Relaxed structures: HgZnSeTe

One point defect at a time was put into HgZnSeTe: Te vacancy (next to 2 Hg and 2 Zn); Te vacancy (next to 3 Hg and 1 Zn). The perfect cell has 24 atoms. Its lattice was held, and the atoms relaxed.

HgZnSeTe (Pm), relaxed in r2SCAN (VASP):
{"group": "Pm", "cell": {"a": 7.522, "b": 4.325, "c": 10.627, "beta": 90.09}, "sites": [["Hg", "1a", 0.3325, 0, 0.6624], ["Hg", "1b", 0.1653, 0.5, 0.3304], ["Hg", "1b", 0.5217, 0.5, 0.0155], ["Se", "1b", 0.1501, 0.5, 0.5837], ["Se", "1b", 0.5136, 0.5, 0.2696], ["Se", "1b", 0.8489, 0.5, 0.9063], ["Te", "1a", 0.3221, 0, 0.9257], ["Te", "1a", 0.6865, 0, 0.5833], ["Te", "1a", 0.973, 0, 0.2313], ["Zn", "1a", 0.6563, 0, 0.3357], ["Zn", "1a", 0.9827, 0, 0.9838], ["Zn", "1b", 0.8472, 0.5, 0.6721]]}

HgZnSeTe (Pm), relaxed in PBEsol (VASP):
{"group": "Pm", "cell": {"a": 7.477, "b": 4.288, "c": 10.564, "beta": 90.01}, "sites": [["Hg", "1a", 0.3303, 0, 0.6629], ["Hg", "1b", 0.1676, 0.5, 0.3301], ["Hg", "1b", 0.5224, 0.5, 0.015], ["Se", "1b", 0.1505, 0.5, 0.5829], ["Se", "1b", 0.5142, 0.5, 0.2686], ["Se", "1b", 0.8483, 0.5, 0.9064], ["Te", "1a", 0.3218, 0, 0.9257], ["Te", "1a", 0.685, 0, 0.5839], ["Te", "1a", 0.9738, 0, 0.2319], ["Zn", "1a", 0.657, 0, 0.3366], ["Zn", "1a", 0.9822, 0, 0.9844], ["Zn", "1b", 0.847, 0.5, 0.6717]]}

A neutral Te vacancy (next to 2 Hg and 2 Zn) in HgZnSeTe (Pm), 24-atom cell, relaxed in r2SCAN (VASP):
23
Lattice="0 -8.6492 0 7.5221 -4.3246 0.0056 0.0079 4.3246 10.6267" pbc="T T T"
Zn 0.024 -4.325 0.002
Hg 3.655 -6.612 0.291
Hg 3.655 -2.037 0.291
Te 7.357 -8.649 2.616
Se 3.541 -6.443 2.922
Se 3.541 -2.206 2.922
Hg 6.52 -5.734 3.303
Hg 6.52 -2.915 3.303
Zn 2.267 -4.325 3.583
Zn 3.01 -8.649 3.775
Se 6.444 -6.499 6.117
Se 6.444 -2.151 6.117
Te 2.347 -4.325 6.243
Te 2.376 0 6.301
Hg 5.093 -4.325 6.849
Hg 5.123 -8.649 7.047
Zn 1.116 -2.17 7.198
Zn 1.116 2.17 7.198
Te 5.09 -4.325 9.712
Se 1.141 -2.146 9.71
Se 1.141 2.146 9.71
Te 5.035 0 9.902
Zn 0.082 -4.325 10.006

A neutral Te vacancy (next to 2 Hg and 2 Zn) in HgZnSeTe (Pm), 24-atom cell, relaxed in PBEsol (VASP):
23
Lattice="0 -8.5753 0 7.4766 -4.2876 0.0007 0.001 4.2876 10.5639" pbc="T T T"
Zn 0.032 -4.288 0.027
Hg 3.607 -6.536 0.259
Hg 3.607 -2.04 0.259
Te 7.297 -8.575 2.623
Se 3.547 -6.373 2.888
Se 3.547 -2.203 2.888
Hg 6.417 -5.696 3.295
Hg 6.417 -2.879 3.295
Zn 2.252 -4.288 3.564
Zn 2.998 -8.575 3.735
Se 6.405 -6.439 6.067
Se 6.405 -2.136 6.067
Te 2.356 -4.288 6.209
Te 2.37 0 6.253
Hg 5.081 -4.288 6.858
Hg 5.098 -8.575 6.986
Zn 1.118 -2.155 7.143
Zn 1.118 2.155 7.143
Te 5.058 -4.288 9.677
Se 1.131 -2.117 9.65
Se 1.131 2.117 9.65
Te 4.992 0 9.816
Zn 0.074 -4.288 9.969

A neutral Te vacancy (next to 3 Hg and 1 Zn) in HgZnSeTe (Pm), 24-atom cell, relaxed in r2SCAN (VASP):
23
Lattice="0 -8.6492 0 7.5221 -4.3246 0.0056 0.0079 4.3246 10.6267" pbc="T T T"
Te 0.128 0 2.447
Te 0.222 -4.325 2.523
Se 3.629 -6.471 2.817
Se 3.629 -2.178 2.817
Hg 6.188 -10.763 3.493
Zn 2.557 -8.649 3.514
Hg 6.188 -6.536 3.493
Zn 2.65 -4.325 3.62
Te 2.321 -4.325 6.239
Te 2.313 0 6.201
Se 6.335 -6.386 6.256
Se 6.335 -2.263 6.256
Hg 5.063 -8.649 6.568
Zn 1.097 -2.188 7.176
Zn 1.097 2.188 7.176
Hg 4.886 -4.325 7.381
Se 1.131 -2.106 9.632
Se 1.131 2.106 9.632
Te 4.87 -4.325 10.132
Zn 0.685 -4.325 10.523
Zn 7.483 -4.325 10.498
Hg 3.907 -1.399 10.616
Hg 3.907 1.399 10.616

A neutral Te vacancy (next to 3 Hg and 1 Zn) in HgZnSeTe (Pm), 24-atom cell, relaxed in PBEsol (VASP):
23
Lattice="0 -8.5753 0 7.4766 -4.2876 0.0007 0.001 4.2876 10.5639" pbc="T T T"
Te 0.139 0 2.442
Te 0.216 -4.288 2.506
Se 3.621 -6.415 2.781
Se 3.621 -2.16 2.781
Hg 6.162 -10.679 3.481
Zn 2.56 -8.575 3.489
Hg 6.162 -6.471 3.481
Zn 2.633 -4.288 3.588
Se 6.293 -6.323 6.21
Te 2.31 -4.288 6.194
Se 6.293 -2.253 6.21
Te 2.293 0 6.154
Hg 5.026 -8.575 6.514
Zn 1.094 -2.17 7.132
Zn 1.094 2.17 7.132
Hg 4.861 -4.288 7.337
Se 1.132 -2.075 9.579
Se 1.132 2.075 9.579
Te 4.804 -4.288 10.076
Zn 7.404 -4.288 10.432
Zn 0.681 -4.288 10.465
Hg 3.827 -1.398 10.563
Hg 3.827 1.398 10.563
